Relaxed structures: Mg2CdZnTe4

In Mg2CdZnTe4, one Zn atom in 4 (site 2 of 2) was replaced by Al, In or Sb. All runs used one cell of 32 atoms, in which the atoms and the lattice relaxed.

Al substituting for Zn (site 2 of 2) in Mg2CdZnTe4 (P1), 1 in 4, relaxed in PBE:
32
Lattice="-0.0041 -9.3035 0.0004 -7.4394 -0.0031 -7.8757 7.4216 0.0037 -7.8502" pbc="T T T"
Mg -0.021 -6.97 -14.42
Cd -0.037 -2.34 -14.416
Te 0.82 -9.286 -13.037
Te 0.892 -4.674 -13.034
Zn -0.007 -4.647 -10.493
Te 4.764 -4.646 -10.45
Te -2.705 0 -10.46
Zn -0.002 -0.002 -10.484
Te -2.705 -4.653 -10.399
Te 4.729 0.002 -10.419
Te 0.88 -6.968 -9.325
Te 0.862 -2.332 -9.293
Mg -3.731 -6.999 -9.217
Mg 3.714 -6.979 -9.204
Mg -3.714 -2.305 -9.205
Mg 3.697 -2.316 -9.216
Te -2.873 -6.96 -6.557
Cd -0.016 -7.014 -6.593
Te -2.808 -2.344 -6.558
Mg 0.006 -2.304 -6.578
Te 4.604 -6.988 -6.548
Te 4.545 -2.31 -6.549
Mg 3.714 -9.29 -5.202
Cd 3.698 -4.658 -5.168
Mg -3.704 -4.64 -5.23
Cd -3.748 -0.011 -5.203
Te 0.899 -0.023 -5.181
Te 0.822 -4.64 -5.142
Zn 0.004 -9.299 -2.627
Al 0.101 -4.646 -2.498
Te 0.857 -7.05 -1.427
Te 0.875 -2.246 -1.445

In substituting for Zn (site 2 of 2) in Mg2CdZnTe4 (P1), 1 in 4, relaxed in PBE:
32
Lattice="-0.0069 -9.2796 -0.0009 -7.4968 -0.0065 -7.9394 7.4755 0.005 -7.9106" pbc="T T T"
Mg -0.038 -7.011 -14.494
Cd -0.05 -2.273 -14.491
Te 0.843 -4.661 -13.157
Te 0.867 -9.259 -13.067
Zn -0.052 -4.639 -10.598
Te -2.686 -0.003 -10.593
Zn 0.002 -0.005 -10.55
Te -2.764 -4.645 -10.509
Te 4.624 -4.637 -10.55
Te 4.736 0.001 -10.509
Te 0.854 -6.956 -9.4
Te 0.837 -2.327 -9.37
Mg -3.706 -7.026 -9.279
Mg 3.689 -6.953 -9.275
Mg -3.682 -2.262 -9.266
Mg 3.673 -2.322 -9.287
Cd -0.02 -6.972 -6.665
Mg -0.002 -2.308 -6.656
Te 4.645 -6.992 -6.629
Te -2.88 -6.932 -6.61
Te -2.819 -2.355 -6.605
Te 4.592 -2.283 -6.629
Mg 3.728 -9.267 -5.253
Mg -3.799 -4.633 -5.275
Te 0.899 -4.62 -5.32
Cd 3.753 -4.646 -5.26
Cd -3.749 -0.012 -5.265
Te 0.898 -0.02 -5.236
Zn -0.08 -9.276 -2.741
In 0.16 -4.635 -2.418
Te 0.964 -7.281 -1.303
Te 0.988 -1.996 -1.324

Sb substituting for Zn (site 2 of 2) in Mg2CdZnTe4 (P1), 1 in 4, relaxed in PBE:
32
Lattice="-0.0058 -9.2816 0.0026 -7.5424 -0.0025 -7.8693 7.5966 0.007 -7.9116" pbc="T T T"
Mg 0.021 -7.001 -14.439
Cd 0.014 -2.274 -14.441
Te 0.892 -4.658 -13.109
Te 0.947 -9.256 -13.03
Te -2.706 -4.645 -10.451
Zn 0.006 -4.635 -10.544
Te -2.693 0.001 -10.498
Zn 0.002 -0.003 -10.523
Te 4.826 0.004 -10.455
Te 4.563 -4.631 -10.425
Te 0.866 -6.983 -9.356
Te 0.845 -2.295 -9.322
Mg 3.681 -2.303 -9.251
Mg -3.684 -6.988 -9.203
Mg 3.702 -6.964 -9.24
Mg -3.655 -2.296 -9.197
Te 4.751 -7.051 -6.622
Cd -0.038 -7.014 -6.634
Mg -0.021 -2.262 -6.622
Te 4.703 -2.229 -6.623
Te -2.889 -6.905 -6.52
Te -2.834 -2.374 -6.518
Te 1.132 -4.614 -5.485
Cd 4.008 -4.646 -5.311
Mg 3.757 -9.269 -5.209
Cd -3.772 -0.006 -5.207
Te 0.91 -0.016 -5.169
Mg -3.867 -4.628 -5.145
Zn -0.099 -9.275 -2.654
Sb 0.373 -4.632 -2.65
Te 1.027 -7.237 -1.302
Te 1.047 -2.054 -1.342
